Relaxed structures: ZnCd4SSe4

Shear strain was applied to ZnCd4SSe4 between [100] and [010]. The strain is the decrease of the right angle between them, in hundredths of a radian. Indices refer to the conventional cell of the ordered crystal (Imm2). On the tetragonal axes of the simpler crystal in which S and Se aren't told apart, [010] is of the type <100> and [100] is of the type <100>. Only the atoms relaxed in the strained cells.

ZnCd4SSe4 (Imm2), relaxed in HSE06:
{"group": "Imm2", "cell": {"a": 4.221, "b": 4.24, "c": 30.177}, "sites": [["Cd", "2b", 0, 0.5, 0.0038], ["Cd", "2b", 0, 0.5, 0.3984], ["Cd", "2b", 0, 0.5, 0.6091], ["Cd", "2b", 0, 0.5, 0.793], ["S", "2a", 0, 0, 0.6568], ["Se", "2a", 0, 0, 0.0563], ["Se", "2a", 0, 0, 0.24], ["Se", "2a", 0, 0, 0.4509], ["Se", "2a", 0, 0, 0.8455], ["Zn", "2b", 0, 0.5, 0.1963]]}

ZnCd4SSe4 (Imm2), +1.5% shear strain between [100] and [010], relaxed in HSE06:
{"group": "C2", "cell": {"a": 5.938, "b": 30.176, "c": 4.221, "beta": 134.43}, "sites": [["Cd", "2a", 0, 0.0038, 0], ["Cd", "2a", 0, 0.3984, 0], ["Cd", "2a", 0, 0.6091, 0], ["Cd", "2a", 0, 0.793, 0], ["S", "2b", 0, 0.1568, 0.5], ["Se", "2b", 0, 0.3455, 0.5], ["Se", "2b", 0, 0.5562, 0.5], ["Se", "2b", 0, 0.74, 0.5], ["Se", "2b", 0, 0.9509, 0.5], ["Zn", "2a", 0, 0.1963, 0]]}

ZnCd4SSe4 (Imm2), +1.5% shear strain between [100] and [010], relaxed in PBEsol:
{"group": "C2", "cell": {"a": 5.875, "b": 29.854, "c": 4.175, "beta": 134.41}, "sites": [["Cd", "2a", 0, 0.004, 0], ["Cd", "2a", 0, 0.3983, 0], ["Cd", "2a", 0, 0.6095, 0], ["Cd", "2a", 0, 0.7927, 0], ["S", "2b", 0, 0.1572, 0.5], ["Se", "2b", 0, 0.3453, 0.5], ["Se", "2b", 0, 0.5565, 0.5], ["Se", "2b", 0, 0.7396, 0.5], ["Se", "2b", 0, 0.9509, 0.5], ["Zn", "2a", 0, 0.1961, 0]]}

ZnCd4SSe4 (Imm2), +1.5% shear strain between [100] and [010], relaxed in r2SCAN:
{"group": "C2", "cell": {"a": 5.92, "b": 30.128, "c": 4.206, "beta": 134.41}, "sites": [["Cd", "2a", 0, 0.004, 0], ["Cd", "2a", 0, 0.3983, 0], ["Cd", "2a", 0, 0.6096, 0], ["Cd", "2a", 0, 0.7926, 0], ["S", "2b", 0, 0.1573, 0.5], ["Se", "2b", 0, 0.3452, 0.5], ["Se", "2b", 0, 0.5565, 0.5], ["Se", "2b", 0, 0.7394, 0.5], ["Se", "2b", 0, 0.9509, 0.5], ["Zn", "2a", 0, 0.1962, 0]]}

ZnCd4SSe4 (Imm2), +3% shear strain between [100] and [010], relaxed in HSE06:
{"group": "C2", "cell": {"a": 5.893, "b": 30.176, "c": 4.221, "beta": 134.0}, "sites": [["Cd", "2a", 0, 0.0038, 0], ["Cd", "2a", 0, 0.3984, 0], ["Cd", "2a", 0, 0.6091, 0], ["Cd", "2a", 0, 0.793, 0], ["S", "2b", 0, 0.1568, 0.5], ["Se", "2b", 0, 0.3455, 0.5], ["Se", "2b", 0, 0.5562, 0.5], ["Se", "2b", 0, 0.74, 0.5], ["Se", "2b", 0, 0.9509, 0.5], ["Zn", "2a", 0, 0.1963, 0]]}

ZnCd4SSe4 (Imm2), +3% shear strain between [100] and [010], relaxed in PBEsol:
{"group": "C2", "cell": {"a": 5.831, "b": 29.854, "c": 4.175, "beta": 133.98}, "sites": [["Cd", "2a", 0, 0.004, 0], ["Cd", "2a", 0, 0.3983, 0], ["Cd", "2a", 0, 0.6095, 0], ["Cd", "2a", 0, 0.7927, 0], ["S", "2b", 0, 0.1572, 0.5], ["Se", "2b", 0, 0.3453, 0.5], ["Se", "2b", 0, 0.5565, 0.5], ["Se", "2b", 0, 0.7396, 0.5], ["Se", "2b", 0, 0.9509, 0.5], ["Zn", "2a", 0, 0.1961, 0]]}

ZnCd4SSe4 (Imm2), +3% shear strain between [100] and [010], relaxed in r2SCAN:
{"group": "C2", "cell": {"a": 5.876, "b": 30.128, "c": 4.207, "beta": 133.98}, "sites": [["Cd", "2a", 0, 0.004, 0], ["Cd", "2a", 0, 0.3983, 0], ["Cd", "2a", 0, 0.6096, 0], ["Cd", "2a", 0, 0.7926, 0], ["S", "2b", 0, 0.1573, 0.5], ["Se", "2b", 0, 0.3452, 0.5], ["Se", "2b", 0, 0.5565, 0.5], ["Se", "2b", 0, 0.7394, 0.5], ["Se", "2b", 0, 0.9509, 0.5], ["Zn", "2a", 0, 0.1962, 0]]}

ZnCd4SSe4 (Imm2), +4.5% shear strain between [100] and [010], relaxed in HSE06:
{"group": "C2", "cell": {"a": 5.848, "b": 30.176, "c": 4.222, "beta": 133.57}, "sites": [["Cd", "2a", 0, 0.0038, 0], ["Cd", "2a", 0, 0.3984, 0], ["Cd", "2a", 0, 0.6091, 0], ["Cd", "2a", 0, 0.793, 0], ["S", "2b", 0, 0.1568, 0.5], ["Se", "2b", 0, 0.3455, 0.5], ["Se", "2b", 0, 0.5562, 0.5], ["Se", "2b", 0, 0.74, 0.5], ["Se", "2b", 0, 0.9509, 0.5], ["Zn", "2a", 0, 0.1963, 0]]}

ZnCd4SSe4 (Imm2), +4.5% shear strain between [100] and [010], relaxed in PBEsol:
{"group": "C2", "cell": {"a": 5.787, "b": 29.854, "c": 4.176, "beta": 133.55}, "sites": [["Cd", "2a", 0, 0.004, 0], ["Cd", "2a", 0, 0.3983, 0], ["Cd", "2a", 0, 0.6095, 0], ["Cd", "2a", 0, 0.7927, 0], ["S", "2b", 0, 0.1572, 0.5], ["Se", "2b", 0, 0.3453, 0.5], ["Se", "2b", 0, 0.5565, 0.5], ["Se", "2b", 0, 0.7396, 0.5], ["Se", "2b", 0, 0.9509, 0.5], ["Zn", "2a", 0, 0.1961, 0]]}

ZnCd4SSe4 (Imm2), +4.5% shear strain between [100] and [010], relaxed in r2SCAN:
{"group": "C2", "cell": {"a": 5.831, "b": 30.128, "c": 4.207, "beta": 133.55}, "sites": [["Cd", "2a", 0, 0.004, 0], ["Cd", "2a", 0, 0.3983, 0], ["Cd", "2a", 0, 0.6096, 0], ["Cd", "2a", 0, 0.7926, 0], ["S", "2b", 0, 0.1573, 0.5], ["Se", "2b", 0, 0.3452, 0.5], ["Se", "2b", 0, 0.5565, 0.5], ["Se", "2b", 0, 0.7394, 0.5], ["Se", "2b", 0, 0.9509, 0.5], ["Zn", "2a", 0, 0.1962, 0]]}
